Relaxed structures: CuBC4N4

In CuBC4N4, one N atom in 16 was replaced by Ni, Zn or Ga. All runs used one cell of 40 atoms, in which the atoms and the lattice relaxed.

Zn substituting for N in CuBC4N4 (P-43m), 1 in 16, spin-polarized, relaxed in HSE06:
40
Lattice="-5.3946 5.464 5.4944 5.5785 -5.3643 5.5812 5.4819 5.4539 -5.3971" pbc="T T T"
C 7.321 3.621 -1.67
N 9.847 1.23 -0.995
N 6.724 4.301 -0.963
Cu -0.028 0.1 0.031
Cu 0.061 5.552 0.034
Zn 6.594 1.118 1.174
N 1.165 1.202 1.189
N 1.216 6.655 1.229
N 9.85 -0.987 1.298
N 4.469 4.301 1.297
N -1.014 4.424 1.263
C 1.889 1.803 1.846
C 3.764 3.624 1.898
C -1.598 3.799 2.029
C 1.872 7.259 1.951
C 7.78 1.907 2.403
B 2.821 2.695 2.773
B 2.799 8.153 2.882
B -2.45 2.895 3.017
C -1.846 7.288 3.614
C 7.339 -1.671 3.744
C 3.737 1.817 3.727
C 1.865 3.605 3.653
C 3.753 7.277 3.8
C -3.421 3.812 3.875
C -1.501 2.039 3.957
N -1.229 6.544 4.229
N 1.127 4.237 4.26
N 6.721 -0.991 4.431
N 4.433 1.232 4.428
N -4.186 4.44 4.457
N -0.877 1.299 4.575
Cu -0.214 5.244 5.24
Cu 0.19 0.018 5.638
N -1.191 4.24 6.586
N 1.319 1.194 6.774
C -1.801 3.607 7.323
C 1.937 1.931 7.399
C 3.77 3.796 7.412
B 2.836 2.876 8.302

Zn substituting for N in CuBC4N4 (P-43m), 1 in 16, spin-polarized, relaxed in PBEsol:
40
Lattice="-5.3775 5.3444 5.3952 5.5441 -5.3265 5.5429 5.3922 5.3401 -5.3762" pbc="T T T"
C 7.22 3.539 -1.663
N 9.763 1.137 -0.994
N 6.597 4.227 -0.967
N 1.119 1.14 1.1
N -1.073 4.325 1.148
N 1.096 6.485 1.141
N 9.788 -1.007 1.236
Zn 6.559 0.917 1.179
N 4.408 4.223 1.223
C 1.847 1.729 1.785
C 3.711 3.535 1.846
C 9.102 -1.666 1.9
C -1.644 3.686 1.933
C 1.781 7.076 1.868
C 7.808 1.538 2.441
B 2.775 2.609 2.722
B 8.177 -2.57 2.806
B 2.718 7.956 2.796
B -2.451 2.792 2.95
C -1.854 7.147 3.547
C 1.816 3.517 3.595
C 7.271 -1.667 3.733
C 3.683 1.73 3.677
C 3.671 7.075 3.705
C -3.469 3.687 3.757
C -1.488 1.991 3.913
N 1.056 4.155 4.197
N -1.239 6.379 4.159
N -4.255 4.325 4.326
N 6.609 -1.007 4.42
N 4.379 1.137 4.392
N -0.861 1.238 4.539
Cu -0.275 5.096 5.119
Cu 5.506 -5.231 5.525
Cu 5.523 0.111 5.529
Cu 0.167 -0.003 5.563
N -1.196 4.159 6.454
N 1.273 1.09 6.672
C -1.799 3.522 7.213
C 1.904 1.83 7.305

Zn substituting for N in CuBC4N4 (P-43m), 1 in 16, spin-polarized, relaxed in r2SCAN:
40
Lattice="-5.3543 5.3908 5.4255 5.5505 -5.32 5.552 5.4098 5.3763 -5.3556" pbc="T T T"
C 7.239 3.563 -1.648
N 9.777 1.18 -0.972
N 6.641 4.252 -0.942
N 1.123 1.171 1.14
Zn 6.548 1.046 1.178
N -1.029 4.372 1.208
N 1.153 6.548 1.173
N 9.784 -0.975 1.278
N 4.44 4.247 1.266
C 1.857 1.755 1.812
C 9.098 -1.652 1.911
C 3.735 3.562 1.87
C 1.823 7.138 1.904
C -1.596 3.741 1.991
C 7.753 1.754 2.425
B 2.791 2.637 2.744
B 8.169 -2.568 2.808
B 2.756 8.022 2.836
B -2.424 2.838 2.993
C 1.838 3.553 3.619
C -1.837 7.194 3.574
C 7.27 -1.659 3.741
C 3.701 1.759 3.703
C -3.417 3.748 3.827
C 3.712 7.146 3.75
C -1.464 2.01 3.944
N 1.094 4.196 4.22
N -1.218 6.441 4.186
N 6.639 -0.984 4.43
N 4.4 1.182 4.417
N -4.198 4.381 4.393
N -0.839 1.261 4.56
Cu -0.216 5.178 5.178
Cu 5.512 -5.208 5.563
Cu 0.205 0.002 5.592
Cu 5.574 0.167 5.566
N -1.17 4.197 6.493
N 1.309 1.124 6.708
C -1.775 3.557 7.237
C 1.923 1.872 7.334

Zn substituting for N in CuBC4N4 (P-43m), 1 in 16, spin-polarized, relaxed in r2SCAN+D3(BJ)-ATM:
40
Lattice="-5.3496 5.3609 5.4088 5.5542 -5.3072 5.5598 5.3854 5.3428 -5.3548" pbc="T T T"
C 7.221 3.53 -1.652
N 6.617 4.214 -0.947
N 1.112 1.162 1.135
Zn 6.537 1.035 1.18
N -1.042 4.338 1.197
N 1.135 6.505 1.155
N 9.766 -0.983 1.272
N 4.426 4.208 1.262
C 1.844 1.736 1.816
C 9.084 -1.653 1.915
C 3.724 3.528 1.873
C 1.813 7.087 1.885
C -1.599 3.707 1.985
C 7.746 1.689 2.449
B 2.78 2.609 2.75
B 8.162 -2.566 2.816
B 2.745 7.966 2.817
B -2.418 2.809 2.995
C 1.833 3.53 3.621
C -1.841 7.161 3.557
C 7.259 -1.664 3.746
C 3.685 1.731 3.708
C 3.7 7.092 3.728
C -3.414 3.719 3.817
C -1.455 1.995 3.949
N 1.091 4.178 4.218
N -1.22 6.41 4.17
N 6.619 -0.997 4.435
N 4.383 1.156 4.423
N -4.199 4.356 4.373
N -0.829 1.247 4.565
Cu -0.222 5.156 5.161
Cu 5.513 -5.189 5.557
Cu 0.209 -0.014 5.587
Cu 5.554 0.146 5.565
N -1.164 4.184 6.48
N 1.314 1.093 6.703
C -1.765 3.54 7.222
C 1.926 1.842 7.329
N -0.972 1.178 9.787

Ga substituting for N in CuBC4N4 (P-43m), 1 in 16, spin-polarized, relaxed in HSE06:
{"group": "R3m", "cell": {"a": 15.329, "c": 9.882}, "sites": [["B", "3a", 0, 0, 0.5519], ["B", "9b", 0.1683, 0.3367, 0.8186], ["C", "3a", 0, 0, 0.3926], ["C", "9b", 0.1098, 0.5549, 0.5361], ["C", "9b", 0.1137, 0.0568, 0.6005], ["C", "9b", 0.1671, 0.3341, 0.6579], ["C", "18c", 0.113, 0.3928, 0.8772], ["Cu", "3a", 0, 0, 0.967], ["Cu", "9b", 0.0095, 0.5048, 0.0074], ["Ga", "3a", 0, 0, 0.2002], ["N", "9b", 0.0068, 0.5034, 0.2089], ["N", "9b", 0.0704, 0.1407, 0.9023], ["N", "9b", 0.1983, 0.0991, 0.6243], ["N", "18c", 0.0248, 0.2574, 0.2594]]}

Ga substituting for N in CuBC4N4 (P-43m), 1 in 16, spin-polarized, relaxed in PBEsol:
{"group": "R3m", "cell": {"a": 15.143, "c": 9.732}, "sites": [["B", "3a", 0, 0, 0.5535], ["B", "9b", 0.1687, 0.3374, 0.8188], ["C", "3a", 0, 0, 0.3916], ["C", "9b", 0.1103, 0.5552, 0.5364], ["C", "9b", 0.1149, 0.0575, 0.6012], ["C", "9b", 0.1673, 0.3346, 0.6561], ["C", "18c", 0.1128, 0.3939, 0.8784], ["Cu", "3a", 0, 0, 0.9625], ["Cu", "9b", 0.01, 0.505, 0.0072], ["Ga", "3a", 0, 0, 0.1969], ["N", "9b", 0.0075, 0.5037, 0.204], ["N", "9b", 0.069, 0.138, 0.9025], ["N", "9b", 0.2017, 0.1009, 0.6241], ["N", "18c", 0.0279, 0.2589, 0.2625]]}

Ga substituting for N in CuBC4N4 (P-43m), 1 in 16, spin-polarized, relaxed in r2SCAN:
{"group": "R3m", "cell": {"a": 15.152, "c": 9.806}, "sites": [["B", "3a", 0, 0, 0.5541], ["B", "9b", 0.1683, 0.3365, 0.8171], ["C", "3a", 0, 0, 0.3934], ["C", "9b", 0.111, 0.5555, 0.5357], ["C", "9b", 0.1149, 0.0575, 0.6025], ["C", "9b", 0.1667, 0.3333, 0.6554], ["C", "18c", 0.1125, 0.3932, 0.8764], ["Cu", "3a", 0, 0, 0.97], ["Cu", "9b", 0.0111, 0.5056, 0.0078], ["Ga", "3a", 0, 0, 0.2008], ["N", "9b", 0.009, 0.5045, 0.205], ["N", "9b", 0.0692, 0.1384, 0.9033], ["N", "9b", 0.2011, 0.1006, 0.6253], ["N", "18c", 0.0265, 0.2581, 0.2611]]}

Ga substituting for N in CuBC4N4 (P-43m), 1 in 16, spin-polarized, relaxed in r2SCAN+D3(BJ)-ATM:
{"group": "R3m", "cell": {"a": 15.103, "c": 9.793}, "sites": [["B", "3a", 0, 0, 0.556], ["B", "9b", 0.168, 0.336, 0.8161], ["C", "3a", 0, 0, 0.3953], ["C", "9b", 0.0012, 0.5006, 0.3212], ["C", "9b", 0.111, 0.222, 0.8694], ["C", "9b", 0.1151, 0.0576, 0.6042], ["C", "18c", 0.1123, 0.393, 0.8751], ["Cu", "3a", 0, 0, 0.9724], ["Cu", "9b", 0.0118, 0.5059, 0.0074], ["Ga", "3a", 0, 0, 0.2028], ["N", "9b", 0.0106, 0.5053, 0.2041], ["N", "9b", 0.069, 0.1381, 0.905], ["N", "9b", 0.2016, 0.1008, 0.6265], ["N", "18c", 0.0265, 0.2581, 0.2602]]}
